Relaxed structures: Mg4Zn3O7

The Mg and Zn atoms of Mg4Zn3O7 were arranged in different patterns on the sites that they share. All patterns used one cell of 14 atoms with 7 of these sites, and the atoms and the lattice relaxed.

Mg4Zn3O7 (R-3m), R-3m order with 14% unlike pairs, relaxed in r2SCAN (VASP):
{"group": "R-3m", "cell": {"a": 2.991, "c": 51.343}, "sites": [["Mg", "6c", 0, 0, 0.1431], ["Mg", "6c", 0, 0, 0.4294], ["O", "3b", 0, 0, 0.5], ["O", "6c", 0, 0, 0.0731], ["O", "6c", 0, 0, 0.2137], ["O", "6c", 0, 0, 0.3576], ["Zn", "3a", 0, 0, 0], ["Zn", "6c", 0, 0, 0.2848]]}

Mg4Zn3O7 (R-3m), R-3m order with 14% unlike pairs, relaxed in BLYP (SIESTA):
{"group": "R-3m", "cell": {"a": 3.065, "c": 52.563}, "sites": [["Mg", "6c", 0, 0, 0.1431], ["Mg", "6c", 0, 0, 0.4292], ["O", "3b", 0, 0, 0.5], ["O", "6c", 0, 0, 0.0729], ["O", "6c", 0, 0, 0.2138], ["O", "6c", 0, 0, 0.3576], ["Zn", "3a", 0, 0, 0], ["Zn", "6c", 0, 0, 0.2849]]}

Mg4Zn3O7 (R-3m), R-3m order with 43% unlike pairs, relaxed in r2SCAN (VASP):
{"group": "R-3m", "cell": {"a": 2.995, "c": 51.176}, "sites": [["Mg", "6c", 0, 0, 0.2143], ["Mg", "6c", 0, 0, 0.357], ["O", "3a", 0, 0, 0], ["O", "6c", 0, 0, 0.1421], ["O", "6c", 0, 0, 0.2866], ["O", "6c", 0, 0, 0.4293], ["Zn", "3b", 0, 0, 0.5], ["Zn", "6c", 0, 0, 0.0713]]}

Mg4Zn3O7 (R-3m), R-3m order with 43% unlike pairs, relaxed in BLYP (SIESTA):
{"group": "R-3m", "cell": {"a": 3.069, "c": 52.304}, "sites": [["Mg", "6c", 0, 0, 0.2143], ["Mg", "6c", 0, 0, 0.3571], ["O", "3a", 0, 0, 0], ["O", "6c", 0, 0, 0.1421], ["O", "6c", 0, 0, 0.2865], ["O", "6c", 0, 0, 0.4292], ["Zn", "3b", 0, 0, 0.5], ["Zn", "6c", 0, 0, 0.0714]]}

Mg4Zn3O7 (R3m), relaxed in r2SCAN (VASP):
{"group": "R3m", "cell": {"a": 2.993, "c": 51.261}, "sites": [["Mg", "3a", 0, 0, 0.1434], ["Mg", "3a", 0, 0, 0.2858], ["Mg", "3a", 0, 0, 0.4296], ["Mg", "3a", 0, 0, 0.8572], ["O", "3a", 0, 0, 0.0733], ["O", "3a", 0, 0, 0.2136], ["O", "3a", 0, 0, 0.3577], ["O", "3a", 0, 0, 0.5003], ["O", "3a", 0, 0, 0.6422], ["O", "3a", 0, 0, 0.7866], ["O", "3a", 0, 0, 0.9294], ["Zn", "3a", 0, 0, 0.0001], ["Zn", "3a", 0, 0, 0.5715], ["Zn", "3a", 0, 0, 0.7154]]}

Mg4Zn3O7 (R3m), relaxed in BLYP (SIESTA):
{"group": "R3m", "cell": {"a": 3.067, "c": 52.435}, "sites": [["Mg", "3a", 0, 0, 0.1435], ["Mg", "3a", 0, 0, 0.2858], ["Mg", "3a", 0, 0, 0.4295], ["Mg", "3a", 0, 0, 0.8574], ["O", "3a", 0, 0, 0.0731], ["O", "3a", 0, 0, 0.2138], ["O", "3a", 0, 0, 0.3577], ["O", "3a", 0, 0, 0.5004], ["O", "3a", 0, 0, 0.6422], ["O", "3a", 0, 0, 0.7865], ["O", "3a", 0, 0, 0.9294], ["Zn", "3a", 0, 0, 0], ["Zn", "3a", 0, 0, 0.5716], ["Zn", "3a", 0, 0, 0.7153]]}

Mg4Zn3O7 (R-3m), R-3m order with 29% unlike pairs, relaxed in r2SCAN (VASP):
{"group": "R-3m", "cell": {"a": 2.993, "c": 51.259}, "sites": [["Mg", "6c", 0, 0, 0.2857], ["Mg", "6c", 0, 0, 0.4281], ["O", "3b", 0, 0, 0.5], ["O", "6c", 0, 0, 0.0712], ["O", "6c", 0, 0, 0.2155], ["O", "6c", 0, 0, 0.3579], ["Zn", "3a", 0, 0, 0], ["Zn", "6c", 0, 0, 0.1424]]}

Mg4Zn3O7 (R-3m), R-3m order with 29% unlike pairs, relaxed in BLYP (SIESTA):
{"group": "R-3m", "cell": {"a": 3.067, "c": 52.435}, "sites": [["Mg", "6c", 0, 0, 0.2858], ["Mg", "6c", 0, 0, 0.4282], ["O", "3b", 0, 0, 0.5], ["O", "6c", 0, 0, 0.0712], ["O", "6c", 0, 0, 0.2155], ["O", "6c", 0, 0, 0.3578], ["Zn", "3a", 0, 0, 0], ["Zn", "6c", 0, 0, 0.1424]]}
